Relaxed structures: Ge8S2Se3Te3

The amount of Bi in Ge8S2Se3Te3 was varied, by putting it in place of one Ge atom (site 4 of 8) in cells of 32 and 16 atoms. In each cell the atoms and the lattice relaxed.

Bi substituting for Ge (site 4 of 8) in Ge8S2Se3Te3 (Pm), 6.25% Bi, relaxed in rVV10:
32
Lattice="0 -8.0429 0 9.1077 0 -0.1532 -0.1873 -4.0214 11.6564" pbc="T T T"
Ge 4.994 -6.032 1.33
Ge 4.988 -2.011 1.328
Te 6.95 -8.045 1.37
Te 6.95 -4.02 1.37
Ge 0.77 -6.032 1.509
Ge 0.752 -2.011 1.521
S 2.337 -8.043 1.703
S 2.337 -4.022 1.703
Se 4.668 -6.032 3.922
Se 4.671 -2.011 3.924
Ge 2.929 -8.045 4.123
Se 0.175 -6.032 4.098
Ge 2.929 -4.02 4.123
Se 0.216 -2.011 4.096
Ge 7.567 -8.067 4.171
Ge 7.567 -3.997 4.171
Bi 1.713 -6.032 7.131
Te 8.621 -8.116 7.241
Te 8.621 -3.949 7.241
Ge 1.587 -10.054 7.461
Ge 6.286 -10.054 7.482
Te 4.226 -8.08 7.47
Ge 6.192 -6.032 7.451
Te 4.226 -3.984 7.47
S 6.577 -10.054 9.894
S 6.534 -6.032 9.853
Se 1.934 -6.032 10.022
Se 1.885 -10.054 10.065
Ge 8.117 -8.025 10.129
Ge 8.117 -4.04 10.129
Ge 3.645 -8.053 10.276
Ge 3.645 -4.011 10.276

Bi substituting for Ge (site 4 of 8) in Ge8S2Se3Te3 (Pm), 12.5% Bi, relaxed in rVV10:
16
Lattice="0 -4.0331 0 -9.0101 0 0.0853 0.0992 0 -11.8633" pbc="T T T"
Te -1.998 0 -10.357
Ge -8.065 -2.017 -10.307
Ge -3.955 -2.017 -10.322
S -6.509 0 -10.029
Se -8.665 -2.017 -7.679
Se -4.26 -2.017 -7.704
Ge -6.01 0 -7.567
Ge -1.395 0 -7.576
Bi -7.134 -2.017 -4.615
Te -0.409 0 -4.405
Ge -2.675 -2.017 -4.016
Te -4.696 0 -3.941
S -2.315 -2.017 -1.629
Se -7.085 -2.017 -1.497
Ge -0.725 0 -1.474
Ge -5.391 0 -1.106
